Relaxed structures: Ga2Se2Te

Biaxial strain was applied to Ga2Se2Te in the (0001) plane. Positive strain is tensile. The atoms and the rest of the lattice relaxed, so that the only stress is the imposed one.

Ga2Se2Te (R-3m), -0.5% biaxial strain in the (0001) plane, relaxed in r2SCAN+rVV10 (our DFT code):
{"group": "R-3m", "cell": {"a": 3.757, "c": 28.794}, "sites": [["Ga", "6c", 0, 0, 0.4033], ["Se", "6c", 0, 0, 0.221], ["Te", "3a", 0, 0, 0]]}

Ga2Se2Te (R-3m), -0.5% biaxial strain in the (0001) plane, relaxed in rVV10 (our DFT code):
{"group": "R-3m", "cell": {"a": 3.846, "c": 28.929}, "sites": [["Ga", "6c", 0, 0, 0.4055], ["Se", "6c", 0, 0, 0.2179], ["Te", "3a", 0, 0, 0]]}

Ga2Se2Te (R-3m), -0.5% biaxial strain in the (0001) plane, relaxed in LDA (VASP):
{"group": "R-3m", "cell": {"a": 3.72, "c": 27.846}, "sites": [["Ga", "6c", 0, 0, 0.4047], ["Se", "6c", 0, 0, 0.2178], ["Te", "3a", 0, 0, 0]]}

Ga2Se2Te (R-3m), +0.5% biaxial strain in the (0001) plane, relaxed in r2SCAN+rVV10 (our DFT code):
{"group": "R-3m", "cell": {"a": 3.794, "c": 28.556}, "sites": [["Ga", "6c", 0, 0, 0.4035], ["Se", "6c", 0, 0, 0.2209], ["Te", "3a", 0, 0, 0]]}

Ga2Se2Te (R-3m), +0.5% biaxial strain in the (0001) plane, relaxed in rVV10 (our DFT code):
{"group": "R-3m", "cell": {"a": 3.884, "c": 28.622}, "sites": [["Ga", "6c", 0, 0, 0.4058], ["Se", "6c", 0, 0, 0.2176], ["Te", "3a", 0, 0, 0]]}

Ga2Se2Te (R-3m), +0.5% biaxial strain in the (0001) plane, relaxed in LDA (VASP):
{"group": "R-3m", "cell": {"a": 3.758, "c": 27.493}, "sites": [["Ga", "6c", 0, 0, 0.4051], ["Se", "6c", 0, 0, 0.2173], ["Te", "3a", 0, 0, 0]]}

Ga2Se2Te (R-3m), +1% biaxial strain in the (0001) plane, relaxed in r2SCAN+rVV10 (our DFT code):
{"group": "R-3m", "cell": {"a": 3.813, "c": 28.429}, "sites": [["Ga", "6c", 0, 0, 0.4037], ["Se", "6c", 0, 0, 0.2208], ["Te", "3a", 0, 0, 0]]}

Ga2Se2Te (R-3m), +1% biaxial strain in the (0001) plane, relaxed in rVV10 (our DFT code):
{"group": "R-3m", "cell": {"a": 3.904, "c": 28.453}, "sites": [["Ga", "6c", 0, 0, 0.406], ["Se", "6c", 0, 0, 0.2174], ["Te", "3a", 0, 0, 0]]}

Ga2Se2Te (R-3m), +1% biaxial strain in the (0001) plane, relaxed in LDA (VASP):
{"group": "R-3m", "cell": {"a": 3.776, "c": 27.294}, "sites": [["Ga", "6c", 0, 0, 0.4053], ["Se", "6c", 0, 0, 0.2169], ["Te", "3a", 0, 0, 0]]}

Ga2Se2Te (R-3m), +1% biaxial strain in the (0001) plane, other dimensions held, relaxed in r2SCAN+rVV10 (our DFT code):
{"group": "R-3m", "cell": {"a": 3.813, "c": 28.68}, "sites": [["Ga", "6c", 0, 0, 0.4033], ["Se", "6c", 0, 0, 0.2215], ["Te", "3a", 0, 0, 0]]}

Ga2Se2Te (R-3m), +1% biaxial strain in the (0001) plane, other dimensions held, relaxed in rVV10 (our DFT code):
{"group": "R-3m", "cell": {"a": 3.904, "c": 28.782}, "sites": [["Ga", "6c", 0, 0, 0.4056], ["Se", "6c", 0, 0, 0.2182], ["Te", "3a", 0, 0, 0]]}

Ga2Se2Te (R-3m), +1% biaxial strain in the (0001) plane, other dimensions held, relaxed in LDA (VASP):
{"group": "R-3m", "cell": {"a": 3.776, "c": 27.675}, "sites": [["Ga", "6c", 0, 0, 0.4048], ["Se", "6c", 0, 0, 0.2181], ["Te", "3a", 0, 0, 0]]}
